Relaxed structures: TiSb2

One point defect at a time was put into TiSb2: Sb-on-Ti antisite; H interstitial. The perfect cell has 24 atoms. Its lattice was held, and the atoms relaxed.

A neutral Sb-on-Ti antisite in TiSb2 (I4/mcm), 24-atom cell, relaxed in r2SCAN (VASP):
{"group": "I422", "cell": {"a": 9.479, "c": 11.602}, "sites": [["Sb", "2b", 0, 0, 0.5], ["Sb", "16k", 0.0959, 0.2489, 0.1243], ["Sb", "16k", 0.1025, 0.2639, 0.6341], ["Ti", "2a", 0, 0, 0], ["Ti", "4c", 0, 0.5, 0], ["Ti", "4d", 0, 0.5, 0.25], ["Ti", "4e", 0, 0, 0.2629]]}

A neutral Sb-on-Ti antisite in TiSb2 (I4/mcm), 24-atom cell, relaxed in PBEsol (VASP):
{"group": "I422", "cell": {"a": 9.394, "c": 11.412}, "sites": [["Sb", "2b", 0, 0, 0.5], ["Sb", "16k", 0.0944, 0.2489, 0.1248], ["Sb", "16k", 0.1014, 0.2632, 0.633], ["Ti", "2a", 0, 0, 0], ["Ti", "4c", 0, 0.5, 0], ["Ti", "4d", 0, 0.5, 0.25], ["Ti", "4e", 0, 0, 0.2615]]}

A neutral H interstitial in TiSb2 (I4/mcm), 24-atom cell, relaxed in r2SCAN (VASP):
25
Lattice="0 -6.7027 -5.8009 0 -6.7027 5.8009 -6.7027 0 -5.8009" pbc="T T T"
Ti -6.698 -6.731 -10.116
Sb -5.686 -9.07 -8.667
Sb -4.381 -5.731 -8.661
Sb -5.68 -11.117 -5.926
Sb -4.381 -7.746 -5.756
Sb -2.338 -5.723 -5.748
Sb -5.686 -4.408 -5.75
H -5.178 -10.087 -4.309
Ti -3.383 -10.09 -4.309
Ti -6.698 -6.749 -4.3
Ti -3.354 -3.388 -4.308
Sb -4.362 -5.738 -2.884
Sb -1.009 -4.407 -2.883
Sb -2.339 -1.052 -2.869
Sb -2.324 -7.762 -2.848
Sb -5.681 -9.064 -2.688
Ti -3.338 -10.099 -1.385
Ti -0.003 -6.739 -1.407
Ti -3.339 -3.379 -1.431
Sb -2.324 -5.716 0.032
Sb -1.015 -2.348 0.041
Sb -1.008 -9.072 0.067
Sb -4.362 -7.74 0.068
Sb -1.015 -4.428 2.944
Ti -0.026 -6.739 4.394

A neutral H interstitial in TiSb2 (I4/mcm), 24-atom cell, relaxed in PBEsol (VASP):
25
Lattice="0 -6.6424 -5.7058 0 -6.6424 5.7058 -6.6424 0 -5.7058" pbc="T T T"
Ti -6.638 -6.668 -9.951
Sb -5.627 -8.979 -8.525
Sb -4.349 -5.666 -8.519
Sb -5.622 -11.039 -5.838
Sb -4.35 -7.692 -5.662
Sb -2.311 -5.665 -5.655
Sb -5.627 -4.378 -5.656
H -5.145 -10.004 -4.235
Ti -3.355 -10 -4.237
Ti -6.638 -6.689 -4.231
Ti -3.323 -3.357 -4.238
Sb -2.293 -7.701 -2.8
Sb -4.328 -5.68 -2.84
Sb -1.003 -4.369 -2.836
Sb -2.31 -1.049 -2.82
Sb -5.621 -8.96 -2.638
Ti -3.306 -10.006 -1.361
Ti -0.001 -6.678 -1.385
Ti -3.306 -3.35 -1.408
Sb -2.293 -5.655 0.03
Sb -1.018 -2.321 0.045
Sb -1.003 -8.987 0.067
Sb -4.327 -7.677 0.07
Sb -1.018 -4.394 2.891
Ti -0.028 -6.678 4.321
